Relaxed structures: YPt2Zn

One point defect at a time was put into YPt2Zn: Zn-on-Y antisite; Pt-on-Y antisite; Pt vacancy. The perfect cell has 32 atoms. Its lattice was held, and the atoms relaxed.

YPt2Zn (P4/mmm), relaxed in r2SCAN:
{"group": "P4/mmm", "cell": {"a": 3.462, "c": 5.927}, "sites": [["Pt", "2h", 0.5, 0.5, 0.2746], ["Y", "1a", 0, 0, 0], ["Zn", "1b", 0, 0, 0.5]]}

YPt2Zn (P4/mmm), relaxed in r2SCAN+SOC:
{"group": "P4/mmm", "cell": {"a": 3.46, "c": 5.923}, "sites": [["Pt", "2h", 0.5, 0.5, 0.2751], ["Y", "1a", 0, 0, 0], ["Zn", "1b", 0, 0, 0.5]]}

A neutral Zn-on-Y antisite in YPt2Zn (P4/mmm), 32-atom cell, relaxed in r2SCAN:
{"group": "I4/mmm", "cell": {"a": 9.792, "c": 11.853}, "sites": [["Pt", "16n", 0, 0.2435, 0.135], ["Pt", "16n", 0, 0.2495, 0.3624], ["Y", "2b", 0, 0, 0.5], ["Y", "4c", 0, 0.5, 0], ["Y", "8h", 0.2456, 0.2456, 0], ["Zn", "2a", 0, 0, 0], ["Zn", "4d", 0, 0.5, 0.25], ["Zn", "4e", 0, 0, 0.2406], ["Zn", "8f", 0.25, 0.25, 0.25]]}

A neutral Zn-on-Y antisite in YPt2Zn (P4/mmm), 32-atom cell, relaxed in PBEsol:
{"group": "I4/mmm", "cell": {"a": 9.711, "c": 11.762}, "sites": [["Pt", "16n", 0, 0.2434, 0.1346], ["Pt", "16n", 0, 0.2495, 0.3631], ["Y", "2b", 0, 0, 0.5], ["Y", "4c", 0, 0.5, 0], ["Y", "8h", 0.2459, 0.2459, 0], ["Zn", "2a", 0, 0, 0], ["Zn", "4d", 0, 0.5, 0.25], ["Zn", "4e", 0, 0, 0.2421], ["Zn", "8f", 0.25, 0.25, 0.25]]}

A neutral Zn-on-Y antisite in YPt2Zn (P4/mmm), 32-atom cell, relaxed in r2SCAN+SOC:
{"group": "I4/mmm", "cell": {"a": 9.785, "c": 11.846}, "sites": [["Pt", "16n", 0, 0.243, 0.1352], ["Pt", "16n", 0, 0.2494, 0.3621], ["Y", "2b", 0, 0, 0.5], ["Y", "4c", 0, 0.5, 0], ["Y", "8h", 0.2458, 0.2458, 0], ["Zn", "2a", 0, 0, 0], ["Zn", "4d", 0, 0.5, 0.25], ["Zn", "4e", 0, 0, 0.2411], ["Zn", "8f", 0.25, 0.25, 0.25]]}

A neutral Pt-on-Y antisite in YPt2Zn (P4/mmm), 32-atom cell, relaxed in r2SCAN:
{"group": "I4/mmm", "cell": {"a": 9.792, "c": 11.853}, "sites": [["Pt", "2a", 0, 0, 0], ["Pt", "16n", 0, 0.2493, 0.1421], ["Pt", "16n", 0, 0.2528, 0.3678], ["Y", "2b", 0, 0, 0.5], ["Y", "4c", 0, 0.5, 0], ["Y", "8h", 0.2403, 0.2403, 0], ["Zn", "4d", 0, 0.5, 0.25], ["Zn", "4e", 0, 0, 0.2329], ["Zn", "8f", 0.25, 0.25, 0.25]]}

A neutral Pt-on-Y antisite in YPt2Zn (P4/mmm), 32-atom cell, relaxed in PBEsol:
{"group": "I4/mmm", "cell": {"a": 9.711, "c": 11.762}, "sites": [["Pt", "2a", 0, 0, 0], ["Pt", "16n", 0, 0.2485, 0.1402], ["Pt", "16n", 0, 0.2522, 0.3673], ["Y", "2b", 0, 0, 0.5], ["Y", "4c", 0, 0.5, 0], ["Y", "8h", 0.2412, 0.2412, 0], ["Zn", "4d", 0, 0.5, 0.25], ["Zn", "4e", 0, 0, 0.2361], ["Zn", "8f", 0.25, 0.25, 0.25]]}

A neutral Pt-on-Y antisite in YPt2Zn (P4/mmm), 32-atom cell, relaxed in r2SCAN+SOC:
{"group": "I4/mmm", "cell": {"a": 9.785, "c": 11.846}, "sites": [["Pt", "2a", 0, 0, 0], ["Pt", "16n", 0, 0.2477, 0.1418], ["Pt", "16n", 0, 0.2526, 0.3671], ["Y", "2b", 0, 0, 0.5], ["Y", "4c", 0, 0.5, 0], ["Y", "8h", 0.2409, 0.2409, 0], ["Zn", "4d", 0, 0.5, 0.25], ["Zn", "4e", 0, 0, 0.2349], ["Zn", "8f", 0.25, 0.25, 0.25]]}

A neutral Pt vacancy in YPt2Zn (P4/mmm), 32-atom cell, relaxed in r2SCAN:
{"group": "I4mm", "cell": {"a": 9.792, "c": 11.853}, "sites": [["Pt", "2a", 0, 0, 0.1174], ["Pt", "2a", 0, 0, 0.5932], ["Pt", "2a", 0, 0, 0.8919], ["Pt", "4b", 0, 0.5, 0.1159], ["Pt", "4b", 0, 0.5, 0.3883], ["Pt", "8c", 0.246, 0.246, 0.3874], ["Pt", "8c", 0.2467, 0.2467, 0.6122], ["Y", "8d", 0, 0.2475, 0.7496], ["Y", "8d", 0, 0.2481, 0.2505], ["Zn", "8d", 0, 0.2511, 0.5007], ["Zn", "8d", 0, 0.2519, 0.0002]]}

A neutral Pt vacancy in YPt2Zn (P4/mmm), 32-atom cell, relaxed in PBEsol:
{"group": "I4mm", "cell": {"a": 9.711, "c": 11.762}, "sites": [["Pt", "2a", 0, 0, 0.1159], ["Pt", "2a", 0, 0, 0.5938], ["Pt", "2a", 0, 0, 0.8899], ["Pt", "4b", 0, 0.5, 0.1168], ["Pt", "4b", 0, 0.5, 0.3876], ["Pt", "8c", 0.2473, 0.2473, 0.3868], ["Pt", "8c", 0.2476, 0.2476, 0.613], ["Y", "8d", 0, 0.2475, 0.251], ["Y", "8d", 0, 0.2476, 0.7494], ["Zn", "8d", 0, 0.2515, 0.5007], ["Zn", "8d", 0, 0.2518, 0.0004]]}

A neutral Pt vacancy in YPt2Zn (P4/mmm), 32-atom cell, relaxed in r2SCAN+SOC:
{"group": "I4mm", "cell": {"a": 9.785, "c": 11.846}, "sites": [["Pt", "2a", 0, 0, 0.1159], ["Pt", "2a", 0, 0, 0.594], ["Pt", "2a", 0, 0, 0.8913], ["Pt", "4b", 0, 0.5, 0.1159], ["Pt", "4b", 0, 0.5, 0.3887], ["Pt", "8c", 0.2463, 0.2463, 0.3876], ["Pt", "8c", 0.2468, 0.2468, 0.6119], ["Y", "8d", 0, 0.2478, 0.7496], ["Y", "8d", 0, 0.2478, 0.2506], ["Zn", "8d", 0, 0.251, 0.5007], ["Zn", "8d", 0, 0.2517, 0.0003]]}
